Relaxed structures: NdNiO2

In NdNiO2, every Nd atom was replaced by Y or Pr. Each began in the structure of NdNiO2, and the atoms and the lattice relaxed within its symmetry.

NdNiO2 (P4/mmm), spin-polarized, unstable to distortion according to a learned potential, relaxed in PBEsol (VASP):
{"group": "P4/mmm", "cell": {"a": 3.838, "c": 3.22}, "sites": [["Nd", "1a", 0, 0, 0], ["Ni", "1d", 0.5, 0.5, 0.5], ["O", "2e", 0, 0.5, 0.5]]}

NdNiO2 (P4/mmm), spin-polarized, unstable to distortion according to a learned potential, relaxed in optPBE-vdW (VASP):
{"group": "P4/mmm", "cell": {"a": 3.915, "c": 3.307}, "sites": [["Nd", "1a", 0, 0, 0], ["Ni", "1d", 0.5, 0.5, 0.5], ["O", "2e", 0, 0.5, 0.5]]}

NdNiO2 (P4/mmm), spin-polarized, unstable to distortion according to a learned potential, relaxed in r2SCAN (VASP) (doubtful):
{"group": "P4/mmm", "cell": {"a": 3.889, "c": 3.302}, "sites": [["Nd", "1a", 0, 0, 0], ["Ni", "1d", 0.5, 0.5, 0.5], ["O", "2e", 0, 0.5, 0.5]]}

YNiO2 (P4/mmm), spin-polarized, unstable to distortion according to a learned potential, relaxed in optPBE-vdW (VASP):
{"group": "P4/mmm", "cell": {"a": 3.869, "c": 3.138}, "sites": [["Ni", "1d", 0.5, 0.5, 0.5], ["O", "2e", 0, 0.5, 0.5], ["Y", "1a", 0, 0, 0]]}

PrNiO2 (P4/mmm), spin-polarized, unstable to distortion according to a learned potential, relaxed in PBEsol (VASP):
{"group": "P4/mmm", "cell": {"a": 3.845, "c": 3.2}, "sites": [["Ni", "1d", 0.5, 0.5, 0.5], ["O", "2e", 0, 0.5, 0.5], ["Pr", "1a", 0, 0, 0]]}

PrNiO2 (P4/mmm), spin-polarized, unstable to distortion according to a learned potential, relaxed in optPBE-vdW (VASP):
{"group": "P4/mmm", "cell": {"a": 3.928, "c": 3.283}, "sites": [["Ni", "1d", 0.5, 0.5, 0.5], ["O", "2e", 0, 0.5, 0.5], ["Pr", "1a", 0, 0, 0]]}

PrNiO2 (P4/mmm), spin-polarized, unstable to distortion according to a learned potential, relaxed in r2SCAN (VASP) (doubtful):
{"group": "P4/mmm", "cell": {"a": 3.916, "c": 3.269}, "sites": [["Ni", "1d", 0.5, 0.5, 0.5], ["O", "2e", 0, 0.5, 0.5], ["Pr", "1a", 0, 0, 0]]}
